Tetragonal Ni5Li4Ga from first principles

Ni5Li4Ga was modelled from Ni5Zn4Ga (P4/m; itself made from NiZn by substitution) by replacing Zn by Li.

Structure relaxed by PBE in the program VASP. Relaxed separately: the machine-learned potential PET-OMat-S and r2SCAN (our DFT code).

Computing times, on virtual CPUs of a shared Intel Xeon (Granite Rapids) server
Method | k-points | One run
PBE (VASP) | 5×5×11 | not given
r2SCAN (our DFT code) | 5×5×11 | 50 s on 1 CPU
PET-OMat-S | n/a | under 1 s on 1 CPU
One run is the wall time to compute the 10-atom cell from scratch, at fixed geometry with those k-points, plus any analysis of its bands, orbitals and charges, which differs between methods.

The density of states is a broadened average over interpolated bands, and can be 20% or more from the value at the Fermi level itself. The orbitals' densities at the program's own Fermi level add up to more than the PBE density of states. Two such values in three are over 10% too low, and some by half. The properties listed below are for a state with no moment on Ni.

Tetragonal, P4/m (No. 83), with a = 6.200 Å, c = 2.963 Å
Ni 1a (0, 0, 0), 4j (0.404, 0.196, 0)
Li 4k (0.104, 0.295, 1/2)
Ga 1d (1/2, 1/2, 1/2)

Property | Method and value
Formation energy (eV/atom) | PBE gives −0.047, PET-OMat-S gives −0.048, r2SCAN gives 0.036
Volume per atom (Å³) | PBE gives 11.39, PET-OMat-S gives 11.18, r2SCAN gives 10.92
Bulk modulus (GPa) | PET-OMat-S gives 86
Density of states at E_F (states/eV per atom) | PBE gives 0.50, r2SCAN gives 0.47

It has no band gap in PBE, and the states at the Fermi level are mainly Ni d. PBE in our DFT code has no result, as it relaxes the crystal to another structure.

At 0 K, PET-OMat-S finds no imaginary vibration in a supercell of 20 atoms.